Relaxed structures: Zn2CdGa2GeO8

A uniaxial stress strained Zn2CdGa2GeO8 along [010]. Positive strain is tensile. Indices refer to the conventional cell of the ordered crystal (Cm). The atoms and the rest of the lattice relaxed, so that the only stress is the imposed one.

Zn2CdGa2GeO8 (Cm), -0.5% uniaxial strain along [010], relaxed in PBE (VASP):
{"group": "Cm", "cell": {"a": 17.721, "b": 3.183, "c": 5.821, "beta": 94.41}, "sites": [["Cd", "2a", 0.3457, 0.5, 0.6009], ["Ga", "2a", 0.1733, 0, 0.3838], ["Ga", "2a", 0.1783, 0.5, 0.8952], ["Ge", "2a", 0.0055, 0, 0.0142], ["O", "2a", 0.0558, 0, 0.3205], ["O", "2a", 0.065, 0.5, 0.9097], ["O", "2a", 0.1639, 0.5, 0.5636], ["O", "2a", 0.1791, 0, 0.0622], ["O", "2a", 0.286, 0, 0.4016], ["O", "2a", 0.2899, 0.5, 0.922], ["O", "2a", 0.4427, 0, 0.1059], ["O", "2a", 0.4656, 0.5, 0.694], ["Zn", "2a", 0.0199, 0.5, 0.5304], ["Zn", "2a", 0.3293, 0, 0.096]]}

Zn2CdGa2GeO8 (Cm), -1% uniaxial strain along [010], relaxed in PBE (VASP):
{"group": "Cm", "cell": {"a": 17.725, "b": 3.167, "c": 5.837, "beta": 94.32}, "sites": [["Cd", "2a", 0.346, 0.5, 0.6007], ["Ga", "2a", 0.1732, 0, 0.384], ["Ga", "2a", 0.1784, 0.5, 0.8954], ["Ge", "2a", 0.0055, 0, 0.0144], ["O", "2a", 0.0558, 0, 0.3201], ["O", "2a", 0.065, 0.5, 0.9102], ["O", "2a", 0.1636, 0.5, 0.5647], ["O", "2a", 0.1792, 0, 0.0635], ["O", "2a", 0.2859, 0, 0.4008], ["O", "2a", 0.2899, 0.5, 0.9204], ["O", "2a", 0.4426, 0, 0.105], ["O", "2a", 0.4656, 0.5, 0.6942], ["Zn", "2a", 0.02, 0.5, 0.5307], ["Zn", "2a", 0.3292, 0, 0.0959]]}

Zn2CdGa2GeO8 (Cm), -1.5% uniaxial strain along [010], relaxed in PBE (VASP):
{"group": "Cm", "cell": {"a": 17.729, "b": 3.151, "c": 5.853, "beta": 94.23}, "sites": [["Cd", "2a", 0.3462, 0.5, 0.6004], ["Ga", "2a", 0.1732, 0, 0.3842], ["Ga", "2a", 0.1784, 0.5, 0.8954], ["Ge", "2a", 0.0055, 0, 0.0145], ["O", "2a", 0.0558, 0, 0.3198], ["O", "2a", 0.0651, 0.5, 0.9108], ["O", "2a", 0.1634, 0.5, 0.5658], ["O", "2a", 0.1794, 0, 0.0648], ["O", "2a", 0.2859, 0, 0.4], ["O", "2a", 0.2898, 0.5, 0.9188], ["O", "2a", 0.4424, 0, 0.1043], ["O", "2a", 0.4657, 0.5, 0.6944], ["Zn", "2a", 0.0202, 0.5, 0.531], ["Zn", "2a", 0.329, 0, 0.0958]]}

Zn2CdGa2GeO8 (Cm), -1.5% uniaxial strain along [010], other dimensions held, relaxed in PBE (VASP):
{"group": "Cm", "cell": {"a": 17.718, "b": 3.151, "c": 5.804, "beta": 94.52}, "sites": [["Cd", "2a", 0.346, 0.5, 0.6014], ["Ga", "2a", 0.1733, 0, 0.3842], ["Ga", "2a", 0.1786, 0.5, 0.8949], ["Ge", "2a", 0.0057, 0, 0.0139], ["O", "2a", 0.0561, 0, 0.3204], ["O", "2a", 0.0649, 0.5, 0.9094], ["O", "2a", 0.1638, 0.5, 0.5649], ["O", "2a", 0.1789, 0, 0.0632], ["O", "2a", 0.2856, 0, 0.401], ["O", "2a", 0.2899, 0.5, 0.9212], ["O", "2a", 0.4428, 0, 0.1067], ["O", "2a", 0.4653, 0.5, 0.6931], ["Zn", "2a", 0.0194, 0.5, 0.5287], ["Zn", "2a", 0.3298, 0, 0.0972]]}
